Relaxed structures: PbGe4SiN8

A uniaxial stress strained PbGe4SiN8 along [001]. Positive strain is tensile. The atoms and the rest of the lattice relaxed, so that the only stress is the imposed one.

PbGe4SiN8 (I-4), relaxed in HSE06 (VASP):
{"group": "I-4", "cell": {"a": 6.881, "c": 6.962}, "sites": [["Ge", "8g", 0.1177, 0.7475, 0.8816], ["N", "8g", 0.0323, 0.2863, 0.1058], ["N", "8g", 0.034, 0.2405, 0.6699], ["Pb", "2b", 0, 0, 0.5], ["Si", "2c", 0, 0.5, 0.25]]}

PbGe4SiN8 (I-4), relaxed in PBEsol (GPAW):
{"group": "I-4", "cell": {"a": 6.914, "c": 7.009}, "sites": [["Ge", "8g", 0.1174, 0.7479, 0.8822], ["N", "8g", 0.028, 0.2452, 0.6642], ["N", "8g", 0.0296, 0.2836, 0.1093], ["Pb", "2b", 0, 0, 0.5], ["Si", "2c", 0, 0.5, 0.25]]}

PbGe4SiN8 (I-4), -1.6% uniaxial strain along [001], relaxed in HSE06 (VASP):
{"group": "I-4", "cell": {"a": 6.921, "c": 6.85}, "sites": [["Ge", "8g", 0.119, 0.7475, 0.8819], ["N", "8g", 0.0324, 0.2855, 0.1075], ["N", "8g", 0.0343, 0.2412, 0.6688], ["Pb", "2b", 0, 0, 0.5], ["Si", "2c", 0, 0.5, 0.25]]}

PbGe4SiN8 (I-4), -1.6% uniaxial strain along [001], relaxed in PBEsol (GPAW):
{"group": "I-4", "cell": {"a": 6.955, "c": 6.897}, "sites": [["Ge", "8g", 0.1188, 0.748, 0.8825], ["N", "8g", 0.0282, 0.246, 0.6628], ["N", "8g", 0.0296, 0.2826, 0.1112], ["Pb", "2b", 0, 0, 0.5], ["Si", "2c", 0, 0.5, 0.25]]}

PbGe4SiN8 (I-4), -1.6% uniaxial strain along [001], relaxed in r2SCAN (VASP):
{"group": "I-4", "cell": {"a": 6.947, "c": 6.878}, "sites": [["Ge", "8g", 0.1189, 0.7477, 0.8823], ["N", "8g", 0.0322, 0.2857, 0.1083], ["N", "8g", 0.0338, 0.2426, 0.6687], ["Pb", "2b", 0, 0, 0.5], ["Si", "2c", 0, 0.5, 0.25]]}

PbGe4SiN8 (I-4), -0.8% uniaxial strain along [001], relaxed in HSE06 (VASP):
{"group": "I-4", "cell": {"a": 6.901, "c": 6.906}, "sites": [["Ge", "8g", 0.1184, 0.7475, 0.8818], ["N", "8g", 0.0324, 0.2859, 0.1067], ["N", "8g", 0.0342, 0.2408, 0.6694], ["Pb", "2b", 0, 0, 0.5], ["Si", "2c", 0, 0.5, 0.25]]}

PbGe4SiN8 (I-4), -0.8% uniaxial strain along [001], relaxed in PBEsol (GPAW):
{"group": "I-4", "cell": {"a": 6.934, "c": 6.953}, "sites": [["Ge", "8g", 0.1181, 0.748, 0.8824], ["N", "8g", 0.0281, 0.2456, 0.6635], ["N", "8g", 0.0296, 0.2832, 0.1102], ["Pb", "2b", 0, 0, 0.5], ["Si", "2c", 0, 0.5, 0.25]]}

PbGe4SiN8 (I-4), -0.8% uniaxial strain along [001], relaxed in r2SCAN (VASP):
{"group": "I-4", "cell": {"a": 6.927, "c": 6.934}, "sites": [["Ge", "8g", 0.1182, 0.7476, 0.8822], ["N", "8g", 0.0322, 0.2862, 0.1074], ["N", "8g", 0.0337, 0.2422, 0.6694], ["Pb", "2b", 0, 0, 0.5], ["Si", "2c", 0, 0.5, 0.25]]}

PbGe4SiN8 (I-4), +0.8% uniaxial strain along [001], relaxed in HSE06 (VASP):
{"group": "I-4", "cell": {"a": 6.861, "c": 7.017}, "sites": [["Ge", "8g", 0.117, 0.7474, 0.8815], ["N", "8g", 0.0322, 0.2866, 0.1051], ["N", "8g", 0.0338, 0.2402, 0.6704], ["Pb", "2b", 0, 0, 0.5], ["Si", "2c", 0, 0.5, 0.25]]}

PbGe4SiN8 (I-4), +0.8% uniaxial strain along [001], relaxed in PBEsol (GPAW):
{"group": "I-4", "cell": {"a": 6.892, "c": 7.065}, "sites": [["Ge", "8g", 0.1166, 0.7478, 0.8821], ["N", "8g", 0.0277, 0.2449, 0.6648], ["N", "8g", 0.0295, 0.2841, 0.1084], ["Pb", "2b", 0, 0, 0.5], ["Si", "2c", 0, 0.5, 0.25]]}

PbGe4SiN8 (I-4), +0.8% uniaxial strain along [001], relaxed in r2SCAN (VASP):
{"group": "I-4", "cell": {"a": 6.887, "c": 7.046}, "sites": [["Ge", "8g", 0.1168, 0.7475, 0.8819], ["N", "8g", 0.0321, 0.2869, 0.1058], ["N", "8g", 0.0333, 0.2416, 0.6704], ["Pb", "2b", 0, 0, 0.5], ["Si", "2c", 0, 0.5, 0.25]]}

PbGe4SiN8 (I-4), +1.6% uniaxial strain along [001], relaxed in HSE06 (VASP):
{"group": "I-4", "cell": {"a": 6.84, "c": 7.073}, "sites": [["Ge", "8g", 0.1163, 0.7474, 0.8813], ["N", "8g", 0.0321, 0.2869, 0.1044], ["N", "8g", 0.0335, 0.24, 0.6707], ["Pb", "2b", 0, 0, 0.5], ["Si", "2c", 0, 0.5, 0.25]]}

PbGe4SiN8 (I-4), +1.6% uniaxial strain along [001], relaxed in PBEsol (GPAW):
{"group": "I-4", "cell": {"a": 6.87, "c": 7.121}, "sites": [["Ge", "8g", 0.1157, 0.7477, 0.882], ["N", "8g", 0.0272, 0.245, 0.665], ["N", "8g", 0.0294, 0.2843, 0.1078], ["Pb", "2b", 0, 0, 0.5], ["Si", "2c", 0, 0.5, 0.25]]}

PbGe4SiN8 (I-4), +1.6% uniaxial strain along [001], relaxed in r2SCAN (VASP):
{"group": "I-4", "cell": {"a": 6.866, "c": 7.101}, "sites": [["Ge", "8g", 0.1161, 0.7475, 0.8817], ["N", "8g", 0.0319, 0.2872, 0.1051], ["N", "8g", 0.033, 0.2414, 0.6708], ["Pb", "2b", 0, 0, 0.5], ["Si", "2c", 0, 0.5, 0.25]]}

PbGe4SiN8 (I-4), +1.6% uniaxial strain along [001], other dimensions held, relaxed in HSE06 (VASP):
{"group": "I-4", "cell": {"a": 6.88, "c": 7.073}, "sites": [["Ge", "8g", 0.1168, 0.7472, 0.8812], ["N", "8g", 0.0327, 0.2875, 0.1041], ["N", "8g", 0.0345, 0.2392, 0.6714], ["Pb", "2b", 0, 0, 0.5], ["Si", "2c", 0, 0.5, 0.25]]}

PbGe4SiN8 (I-4), +1.6% uniaxial strain along [001], other dimensions held, relaxed in PBEsol (GPAW):
{"group": "I-4", "cell": {"a": 6.913, "c": 7.121}, "sites": [["Ge", "8g", 0.1164, 0.7477, 0.8819], ["N", "8g", 0.0295, 0.243, 0.6668], ["N", "8g", 0.0306, 0.2856, 0.1068], ["Pb", "2b", 0, 0, 0.5], ["Si", "2c", 0, 0.5, 0.25]]}

PbGe4SiN8 (I-4), +1.6% uniaxial strain along [001], other dimensions held, relaxed in r2SCAN (VASP):
{"group": "I-4", "cell": {"a": 6.907, "c": 7.101}, "sites": [["Ge", "8g", 0.1166, 0.7472, 0.8816], ["N", "8g", 0.0327, 0.2878, 0.1048], ["N", "8g", 0.034, 0.2407, 0.6714], ["Pb", "2b", 0, 0, 0.5], ["Si", "2c", 0, 0.5, 0.25]]}
